Hf2PtPd (Cmmm)

This crystal was derived from Ti2PtPd (Cmmm) by replacing Ti by Hf.

We optimised the atoms and lattice with plane-wave r2SCAN in VASP, keeping the symmetry. We then ran the hybrid HSE06 (VASP) on the result. For comparison we relaxed it with PBEsol (Quantum ESPRESSO) and the machine-learned potential MACE-MPA-0.

Computing times, on virtual CPUs of a shared Intel Xeon server
Method | k-points | One run
r2SCAN (VASP) | 9×9×14 | not given
r2SCAN (GPAW) | 9×9×14 | 4.2 min on 8 CPUs
PBEsol (Quantum ESPRESSO) | 9×9×14 | not given
SCAN (VASP) | 9×9×14 | not given
TM (VASP) | 9×9×14 | not given
HSE06 (VASP) | 8×8×12 | not given
MACE-MPA-0 | n/a | under 1 s on 1 CPU
PBEsol+DMFT (w2dynamics) | 14×10×10 | not given
One run is the wall time to compute the 4-atom cell from scratch, at fixed geometry with those k-points, plus any analysis of its bands, orbitals and charges, which differs between methods. HSE06 (VASP) takes its exact exchange from every second k-point along each axis. DMFT's k-points and times are for primitive cells, which can have fewer atoms, and one run covers its bands and all the iterations of its loop.

The cell's proportions changed by 42% as it relaxed. To within 0.02 Å, the relaxed crystal has the higher symmetry P4/mmm. A machine-learned potential finds that this structure, once disturbed, distorts and gains at least 102 meV per atom. In a test of crystals so near a higher symmetry, about one in twenty had stopped over 1 meV per atom short of its minimum. The Fermi velocity is from interpolated bands, which at times puts it 10 to 20% too low. HSE06 tends to make a metal's bands too wide and its moments too large, so a GGA is often nearer to measurement. The density of states is a broadened average over interpolated bands, and can be 20% or more from the value at the Fermi level itself.

The crystal is orthorhombic (Cmmm). Its primitive cell in extended XYZ format, in Å:
4
Lattice="3.2837 -3.283 0 3.2837 3.283 0 0 0 3.3446" pbc="T T T"
Hf 1.642 1.641 0
Hf 1.642 -1.641 0
Pd 3.284 0 1.672
Pt 0 0 1.672

At 0 K, PBEsol finds it unstable, with imaginary vibration at the zone centre (down to 40i cm⁻¹).

Property | Method and value
Formation energy (eV/atom) | r2SCAN gives −0.852, PBEsol gives −0.818, MACE-MPA-0 gives −0.826
Volume per atom (Å³) | r2SCAN gives 18.03, PBEsol gives 17.69, MACE-MPA-0 gives 18.41
Bulk modulus (GPa) | PBEsol gives 185, MACE-MPA-0 gives 154
Density of states at E_F (states/eV per atom) | r2SCAN gives 0.82, HSE06 gives 0.64, PBEsol gives 0.88
Shear modulus (GPa) | PBEsol gives 29, MACE-MPA-0 gives 34
Debye temperature from elasticity (K) | PBEsol gives 179, MACE-MPA-0 gives 194
Highest phonon at Γ (cm⁻¹) | PBEsol gives 152, MACE-MPA-0 gives 130
Mean Fermi velocity (10⁵ m/s) | r2SCAN gives 5.4, HSE06 gives 6.6, PBEsol gives 5.3

It has no band gap in r2SCAN. It has none in HSE06 either. Dynamical mean-field theory (PBEsol+DMFT in w2dynamics; U = 5.1 eV and J = 0.7 eV on Pd d) describes the paramagnet at 600 K. Such results depend on U and J. The paramagnet is a Fermi liquid. It has a mass enhancement of 1.0 and no large unscreened d moment.